Computed properties of MgHg7O8 (P3m1)

MgHg7O8 was modelled from MgZn7O8 (P3m1; itself made from ZnO by substitution) by replacing Zn by Hg.

How was it computed?
The DFT code relaxed the cell in PBEsol, with the DFT code's soft PAW datasets, plane waves to 420 eV, Gaussian smearing of 0.1 eV. A copy was also relaxed with the machine-learned potential SevenNet-0.

Computing times, on virtual CPUs of a shared Intel Xeon (Granite Rapids) server
Method | k-points | One run
PBEsol | 8×8×1 | 56 s on 2 CPUs
r2SCAN | 8×8×1 | 84 s on 1 CPU
HSE03 | 4×4×1 | 5.7 min on 1 CPU
SevenNet-0 | n/a | under 1 s on 1 CPU
One run is the wall time to compute the 16-atom cell from scratch, at fixed geometry with those k-points, plus any analysis of its bands, orbitals and charges, which differs between methods.

A machine-learned potential finds that this structure, once disturbed, distorts and gains at least 38 meV per atom.

Where are the atoms?
The crystal is trigonal (P3m1). Its primitive cell in extended XYZ format, in Å:
16
Lattice="-3.5097 0 0 1.7548 3.0395 0 0 0 -24.7703" pbc="T T T"
O 0 0 -19.725
O -1.755 1.013 -22.176
O 0 0 -13.378
O -1.755 1.013 -16.55
O 0 0 -7.009
O -1.755 1.013 -10.196
O 0 0 -0.635
O -1.755 1.013 -3.822
Mg 0 0 -21.662
Hg -1.755 1.013 -24.382
Hg 0 0 -15.537
Hg -1.755 1.013 -18.72
Hg 0 0 -9.166
Hg -1.755 1.013 -12.351
Hg 0 0 -2.803
Hg -1.755 1.013 -5.982

Mg has 4 O at 1.94 to 2.09 Å; Hg has 4 O at 2.16 to 2.27 Å.

What is known of its stability?
At 0 K, SevenNet-0 finds no imaginary vibration in a supercell of 64 atoms.

What does the calculation predict?
Formation energy (eV/atom): PBEsol gives −0.502, SevenNet-0 gives −0.508
Volume per atom (Å³): PBEsol gives 16.51, SevenNet-0 gives 17.60
Bulk modulus (GPa): SevenNet-0 gives 83

It has no band gap in PBEsol.